Relaxed structures: RhCo

Films of RhCo with (11-20) faces were cut to different thicknesses. Each has the bulk's composition, and bare surfaces. Indices refer to the conventional cell of the ordered crystal (R-3m). On the cubic axes of the simpler crystal in which Co and Rh aren't told apart, (11-20) is of the type {110}. The in-plane lattice was held at the bulk's, and all atoms relaxed.

The (11-20) surface of RhCo (R-3m), 6.5 Å film, spin-polarized, relaxed in PBEsol (VASP):
10
Lattice="4.4236 -0.0018 0 -1.5299 4.2409 0 0 0 18.2056" pbc="T T F"
Rh 2.212 -0.001 6.557
Co -0.765 2.12 6.734
Co 0 0 7.803
Rh 1.447 2.12 7.752
Rh 2.212 -0.001 9.103
Co -0.765 2.12 9.103
Co 0 0 10.403
Rh 1.447 2.12 10.453
Co -0.765 2.12 11.472
Rh 2.212 -0.001 11.648

The (11-20) surface of RhCo (R-3m), 7.8 Å film, spin-polarized, relaxed in PBEsol (VASP):
12
Lattice="4.4236 -0.0018 0 -1.5299 4.2409 0 0 0 19.507" pbc="T T F"
Rh 2.212 -0.001 6.545
Co -0.765 2.12 6.773
Co 0 0 7.765
Rh 1.447 2.12 7.78
Rh 2.212 -0.001 9.079
Co -0.765 2.12 9.145
Co 0 0 10.362
Rh 1.447 2.12 10.428
Rh 2.212 -0.001 11.727
Co -0.765 2.12 11.742
Co 0 0 12.734
Rh 1.447 2.12 12.962
